Relaxed structures: GeSi2N4

Hydrostatic pressure was applied to GeSi2N4. The atoms and the lattice relaxed at each pressure.

GeSi2N4 (Pm), at 1.5 GPa, relaxed in PBEsol (VASP):
{"group": "Pm", "cell": {"a": 7.739, "b": 2.961, "c": 7.748, "beta": 119.78}, "sites": [["Ge", "1a", 0.1771, 0, 0.4097], ["Ge", "1b", 0.7607, 0.5, 0.1686], ["N", "1a", 0.3351, 0, 0.2953], ["N", "1a", 0.3405, 0, 0.6781], ["N", "1a", 0.6964, 0, 0.0167], ["N", "1a", 0.9714, 0, 0.6727], ["N", "1b", 0.0271, 0.5, 0.3352], ["N", "1b", 0.3004, 0.5, 0.9709], ["N", "1b", 0.6634, 0.5, 0.3397], ["N", "1b", 0.668, 0.5, 0.696], ["Si", "1a", 0.2327, 0, 0.8289], ["Si", "1a", 0.5934, 0, 0.7625], ["Si", "1b", 0.4065, 0.5, 0.2305], ["Si", "1b", 0.8273, 0.5, 0.5953]]}

GeSi2N4 (Pm), at 3 GPa, relaxed in PBEsol (VASP):
{"group": "Pm", "cell": {"a": 7.72, "b": 2.955, "c": 7.731, "beta": 119.77}, "sites": [["Ge", "1a", 0.1767, 0, 0.4099], ["Ge", "1b", 0.7602, 0.5, 0.1681], ["N", "1a", 0.3348, 0, 0.2955], ["N", "1a", 0.3406, 0, 0.6782], ["N", "1a", 0.6966, 0, 0.0163], ["N", "1a", 0.9717, 0, 0.6728], ["N", "1b", 0.0266, 0.5, 0.3356], ["N", "1b", 0.3007, 0.5, 0.9713], ["N", "1b", 0.6633, 0.5, 0.3396], ["N", "1b", 0.6681, 0.5, 0.6955], ["Si", "1a", 0.2331, 0, 0.8293], ["Si", "1a", 0.5935, 0, 0.762], ["Si", "1b", 0.4063, 0.5, 0.2309], ["Si", "1b", 0.8278, 0.5, 0.5952]]}

GeSi2N4 (Pm), at 4.5 GPa, relaxed in PBEsol (VASP):
{"group": "Pm", "cell": {"a": 7.701, "b": 2.95, "c": 7.715, "beta": 119.76}, "sites": [["Ge", "1a", 0.1763, 0, 0.4101], ["Ge", "1b", 0.7597, 0.5, 0.1676], ["N", "1a", 0.3345, 0, 0.2957], ["N", "1a", 0.3407, 0, 0.6783], ["N", "1a", 0.6968, 0, 0.0159], ["N", "1a", 0.9721, 0, 0.6729], ["N", "1b", 0.0261, 0.5, 0.3361], ["N", "1b", 0.301, 0.5, 0.9717], ["N", "1b", 0.6633, 0.5, 0.3395], ["N", "1b", 0.6681, 0.5, 0.6949], ["Si", "1a", 0.2335, 0, 0.8296], ["Si", "1a", 0.5936, 0, 0.7615], ["Si", "1b", 0.4062, 0.5, 0.2312], ["Si", "1b", 0.8282, 0.5, 0.595]]}

GeSi2N4 (Pm), at 6 GPa, relaxed in PBEsol (VASP):
{"group": "Pm", "cell": {"a": 7.683, "b": 2.944, "c": 7.699, "beta": 119.74}, "sites": [["Ge", "1a", 0.1758, 0, 0.4104], ["Ge", "1b", 0.7593, 0.5, 0.1671], ["N", "1a", 0.3341, 0, 0.2958], ["N", "1a", 0.3408, 0, 0.6784], ["N", "1a", 0.6971, 0, 0.0154], ["N", "1a", 0.9725, 0, 0.673], ["N", "1b", 0.0257, 0.5, 0.3366], ["N", "1b", 0.3013, 0.5, 0.972], ["N", "1b", 0.6631, 0.5, 0.3394], ["N", "1b", 0.6681, 0.5, 0.6944], ["Si", "1a", 0.2339, 0, 0.83], ["Si", "1a", 0.5937, 0, 0.761], ["Si", "1b", 0.406, 0.5, 0.2315], ["Si", "1b", 0.8286, 0.5, 0.5948]]}
